Relaxed structures: SnSi2

In SnSi2, one Sn atom in 8 (site 3 of 4) was replaced by Sb or Bi. All runs used one cell of 24 atoms, in which the atoms and the lattice relaxed.

Sb substituting for Sn (site 3 of 4) in SnSi2 (Pm), 1 in 8, relaxed in r2SCAN (VASP):
24
Lattice="0 -8.2441 0 7.1759 -4.122 -0.0131 -0.0186 4.122 9.9609" pbc="T T T"
Si 1.238 -6.183 1.432
Si 1.257 -2.061 1.426
Si 4.733 -8.254 1.618
Si 4.733 -4.112 1.618
Sn 0.039 -4.112 2.338
Sn 0.039 -0.01 2.338
Sn 3.536 -6.183 2.534
Sn 3.532 -2.061 2.558
Si 0.199 -4.156 4.952
Si 0.199 0.034 4.952
Si 3.349 -6.183 5.118
Si 3.426 -2.061 5.134
Sb 5.967 -6.183 5.673
Sn 5.967 -2.061 5.722
Si 2.388 -4.109 5.907
Si 2.388 -0.013 5.907
Si 2.372 -4.123 8.306
Si 2.372 0.001 8.306
Sn 5.957 -6.183 8.489
Sn 5.97 -2.061 8.477
Si 1.334 -2.061 9.055
Si 1.333 2.061 9.06
Si 4.594 -4.109 9.221
Si 4.594 -0.013 9.221

Sb substituting for Sn (site 3 of 4) in SnSi2 (Pm), 1 in 8, relaxed in PBEsol (VASP):
24
Lattice="0 -8.2266 0 7.1516 -4.1133 -0.0055 -0.0079 4.1133 9.9349" pbc="T T T"
Si 1.239 -6.17 1.428
Si 1.256 -2.057 1.419
Si 4.714 -8.238 1.621
Si 4.714 -4.101 1.621
Sn 0.037 -4.103 2.324
Sn 0.037 -0.01 2.324
Sn 3.527 -6.17 2.536
Sn 3.518 -2.057 2.565
Si 0.202 -4.152 4.931
Si 0.202 0.039 4.931
Si 3.351 -6.17 5.111
Si 3.418 -2.057 5.132
Sb 5.957 -6.17 5.67
Sn 5.949 -2.057 5.719
Si 2.387 -4.099 5.894
Si 2.387 -0.014 5.894
Si 2.373 -4.114 8.283
Si 2.373 0.001 8.283
Sn 5.949 -6.17 8.484
Sn 5.963 -2.057 8.472
Si 1.344 -2.057 9.026
Si 1.345 2.057 9.029
Si 4.584 -4.099 9.201
Si 4.584 -0.014 9.201

Bi substituting for Sn (site 3 of 4) in SnSi2 (Pm), 1 in 8, relaxed in r2SCAN (VASP):
24
Lattice="0 -8.2679 0 7.1946 -4.1339 -0.0145 -0.0208 4.1339 9.9924" pbc="T T T"
Si 1.247 -6.201 1.412
Si 1.261 -2.067 1.435
Si 4.747 -8.272 1.637
Si 4.747 -4.13 1.637
Sn 0.049 -4.135 2.338
Sn 0.049 0.001 2.338
Sn 3.532 -6.201 2.542
Sn 3.543 -2.067 2.566
Si 0.23 -4.212 4.948
Si 0.23 0.078 4.948
Si 3.28 -6.201 5.11
Si 3.439 -2.067 5.15
Bi 5.963 -6.201 5.677
Sn 5.987 -2.067 5.739
Si 2.394 -4.123 5.925
Si 2.394 -0.011 5.925
Si 2.379 -4.136 8.332
Si 2.379 0.002 8.332
Sn 5.981 -2.067 8.502
Sn 5.966 -6.201 8.557
Si 1.333 -2.067 9.073
Si 1.332 2.067 9.096
Si 4.606 -4.118 9.268
Si 4.606 -0.016 9.268

Bi substituting for Sn (site 3 of 4) in SnSi2 (Pm), 1 in 8, relaxed in PBEsol (VASP):
24
Lattice="0 -8.2509 0 7.1728 -4.1254 -0.0143 -0.0205 4.1254 9.9572" pbc="T T T"
Si 1.246 -6.188 1.4
Si 1.259 -2.063 1.428
Si 4.729 -8.257 1.635
Si 4.729 -4.119 1.635
Sn 0.048 -4.127 2.322
Sn 0.048 0.002 2.322
Sn 3.523 -6.188 2.535
Sn 3.53 -2.063 2.566
Si 0.228 -4.21 4.925
Si 0.228 0.084 4.925
Si 3.276 -6.188 5.094
Si 3.427 -2.063 5.139
Bi 5.951 -6.188 5.66
Sn 5.966 -2.063 5.726
Si 2.39 -4.112 5.906
Si 2.39 -0.014 5.906
Si 2.371 -4.128 8.302
Si 2.371 0.003 8.302
Sn 5.949 -6.188 8.538
Sn 5.963 -2.063 8.484
Si 1.333 -2.063 9.026
Si 1.332 2.063 9.056
Si 4.587 -4.11 9.235
Si 4.587 -0.015 9.235
